Ti3Ni5 (Cmmm)

This crystal was built from Ti3Co5 (Cmmm) by replacing Co by Ni.

VASP relaxed the cell in PBEsol, with PBE PAW potentials (Ti_sv, Ni), a 500 eV cutoff, Gaussian smearing of 0.1 eV. That geometry also served for r2SCAN (VASP). A copy was also relaxed with the machine-learned potential MACE-MPA-0.

Computing times, on virtual CPUs of a shared Intel Xeon server
Method | k-points | One run
PBEsol (VASP) | 7×7×9 | 3.8 min on 1 CPU
r2SCAN (VASP) | 7×7×9 | 6.3 min on 2 CPUs
MACE-MPA-0 | n/a | under 1 s on 1 CPU
One run is the wall time to compute the 8-atom cell from scratch, at fixed geometry with those k-points, plus any analysis of its bands, orbitals and charges, which differs between methods.

A machine-learned potential finds that this structure, once disturbed, distorts and gains at least 28 meV per atom. The properties listed below are for a state with no moment on Ni. The density of states is a broadened average over interpolated bands, and can be 20% or more from the value at the Fermi level itself.

data_Ti3Ni5
_symmetry_space_group_name_H-M 'Cmmm'
_symmetry_Int_Tables_number 65
_cell_length_a 6.211
_cell_length_b 7.842
_cell_length_c 4.033
_cell_angle_alpha 90
_cell_angle_beta 90
_cell_angle_gamma 90
loop_
_atom_site_label
_atom_site_fract_x
_atom_site_fract_y
_atom_site_fract_z
Ti1 0 0 0
Ti2 0 0.2882 0.5
Ni1 0 0.5 0
Ni2 0.25 0.25 0
Ni3 0.2107 0 0.5

Formation energy (eV/atom): PBEsol gives −0.384, MACE-MPA-0 gives −0.384
Volume per atom (Å³): PBEsol gives 12.28, MACE-MPA-0 gives 12.68
Bulk modulus (GPa): MACE-MPA-0 gives 152
Density of states at E_F (states/eV per atom): PBEsol gives 1.01, r2SCAN gives 0.91

It has no band gap in PBEsol, and the states at the Fermi level are mainly Ni d and Ti d.

At 0 K, MACE-MPA-0 finds it unstable, with imaginary vibration in a supercell of 64 atoms (down to 63i cm⁻¹).